Computed properties of CrPt2 (Immm)

CrPt2 was built from NbPt2 (Immm) by replacing Nb by Cr.

How was it computed?
We optimised the atoms and lattice with plane-wave r2SCAN in our DFT code, keeping the symmetry. For comparison we relaxed it with the hybrid HSE06 (our DFT code), PBEsol (our DFT code) and the machine-learned potential SevenNet-0.

Computing times, on virtual CPUs of a shared AMD EPYC server
Method | k-points | One run
r2SCAN (our DFT code) | 13×13×13 | 47 s on 1 CPU
r2SCAN (VASP) | 13×13×13 | not given
PBEsol (our DFT code) | 13×13×13 | 24 s on 1 CPU
r2SCAN+rVV10 (our DFT code) | 13×13×13 | 28 s on 1 CPU
HSE06 (our DFT code) | 11×11×11 | 41 s on 6 CPUs
SevenNet-0 | n/a | under 1 s on 1 CPU
PBEsol+DMFT (w2dynamics) | 16×16×16 | not given
One run is the wall time to compute the 3-atom cell from scratch, at fixed geometry with those k-points, plus any analysis of its bands, orbitals and charges, which differs between methods. DMFT's k-points and times are for primitive cells, which can have fewer atoms, and one run covers its bands and all the iterations of its loop.

The properties listed below are for a state without spin. A further run found that under PBEsol a magnetic state lies lower, so the missing moment comes from the set-up and isn't that functional's prediction. Bulk CrPt2 was computed without spin, since parallel spins gain little or nothing in it. At its relaxed geometry under PBEsol, an antiparallel start keeps its moments and ends about 90 meV per magnetic atom lower, so the moment, gap and stability given are not the ground state's. The Fermi velocity is from interpolated bands, which at times puts it 10 to 20% too low. HSE06 tends to make a metal's bands too wide and its moments too large, so a GGA is often nearer to measurement. The density of states is a broadened average over interpolated bands, and can be 20% or more from the value at the Fermi level itself.

What does the calculation predict?
Property | r2SCAN | HSE06 | PBEsol | SevenNet-0
Formation energy (eV/atom) | −0.096 | 0.199 | −0.206 | −0.256
Volume per atom (Å³) | 13.94 | 13.79 | 13.73 | 14.36
Bulk modulus (GPa) | n/a | n/a | 294 | 230
Density of states at E_F (states/eV per atom) | 0.84 | 0.50 | 0.84 | n/a
Shear modulus (GPa) | n/a | n/a | 153 | 67
Debye temperature from elasticity (K) | n/a | n/a | 405 | 273
Highest phonon at Γ (cm⁻¹) | n/a | 222 | 208 | 191
Mean Fermi velocity (10⁵ m/s) | 3.7 | 5.6 | 3.7 | n/a

It has no band gap in r2SCAN, and the states at the Fermi level are mainly Cr d and Pt d. It has none in HSE06 either. Dynamical mean-field theory (PBEsol+DMFT in w2dynamics; U = 4.5 eV and J = 0.7 eV on Cr d) describes the paramagnet at 600 K. Such results depend on U and J. The paramagnet is a metal whose quasiparticles are damped, so its mass enhancement is rough. It has a mass enhancement of 2.3 and unscreened d moments of up to 1.5 μB.

What is known of its stability?
At 0 K, PBEsol finds no imaginary vibration at the zone centre, though SevenNet-0 finds it unstable, with imaginary vibration in a supercell of 48 atoms (down to 41i cm⁻¹).

Where are the atoms?
The crystal is orthorhombic (Immm). Its primitive cell in extended XYZ format, in Å:
3
Lattice="-2.6933 0 0 0 3.788 0 1.3466 -1.894 -4.0999" pbc="T T T"
Cr 0 0 0
Pt -1.347 1.894 -1.315
Pt 0 0 -2.785